Ca2Mn2Rh2As3P (C2)

This crystal was derived from CaMnRhP2 (I-4m2) by replacing 75% of the P by As in an ordered pattern.

Method
The geometry is from r2SCAN (500 eV cutoff) under symmetry constraints. Values from PBEsol and the machine-learned potential PET-OMat-S follow a separate relaxation.

Computing times, on virtual CPUs of a shared Intel Xeon server
Method | k-points | One run
r2SCAN | 7×7×6 | 3.3 min on 2 CPUs
PBEsol | 7×7×6 | 4 min on 1 CPU
r2SCAN+rVV10 | 7×7×6 | 2.6 min on 1 CPU
PET-OMat-S | n/a | under 1 s on 1 CPU
PBEsol+DMFT (w2dynamics) | 6×6×6 | not given
One run is the wall time to compute the 10-atom cell from scratch, at fixed geometry with those k-points, plus any analysis of its bands, orbitals and charges, which differs between methods. DMFT's k-points and times are for primitive cells, which can have fewer atoms, and one run covers its bands and all the iterations of its loop.

The properties listed below are for a state with no moment on Mn. The formation energy's elemental references include antiferromagnetic fcc Mn and orthorhombic P. The density of states is a broadened average over interpolated bands, and can be 20% or more from the value at the Fermi level itself.

Structure
data_Ca2Mn2Rh2As3P
_symmetry_space_group_name_H-M 'C2'
_symmetry_Int_Tables_number 5
_cell_length_a 5.727
_cell_length_b 10.355
_cell_length_c 5.732
_cell_angle_alpha 90
_cell_angle_beta 90.37
_cell_angle_gamma 90
loop_
_atom_site_label
_atom_site_fract_x
_atom_site_fract_y
_atom_site_fract_z
As1 0 0.6348 0
As2 0 0.1289 0.5
P1 0 0.8558 0.5
As3 0 0.3686 0
Ca1 0 0.9991 0
Ca2 0 0.4992 0.5
Mn1 0.2538 0.2523 0.2548
Rh1 0.2526 0.2545 0.745

Properties
Formation energy (eV/atom): r2SCAN gives −0.697, PBEsol gives −0.739, PET-OMat-S gives −0.718
Volume per atom (Å³): r2SCAN gives 17.00, PBEsol gives 16.51, PET-OMat-S gives 17.22
Bulk modulus (GPa): PBEsol gives 103, PET-OMat-S gives 76
Density of states within 0.4 eV of E_F (states/eV per atom): r2SCAN gives 0.50, PBEsol gives 0.58
Shear modulus (GPa): PBEsol gives 62, PET-OMat-S gives 46

It has no band gap in r2SCAN. Dynamical mean-field theory (PBEsol+DMFT in w2dynamics; U = 6 eV and J = 0.76 eV on Mn d; U = 4.5 eV and J = 0.67 eV on Rh d; a static U of 2 eV on As p and 2 eV on P p) describes the paramagnet at 600 K. Such results depend on U and J, and some true Mott insulators stay metals. The paramagnet is a Fermi liquid. It has a mass enhancement of 1.7 and unscreened d moments of up to 0.9 μB.

Stability
At 0 K, r2SCAN finds no imaginary vibration at the zone centre.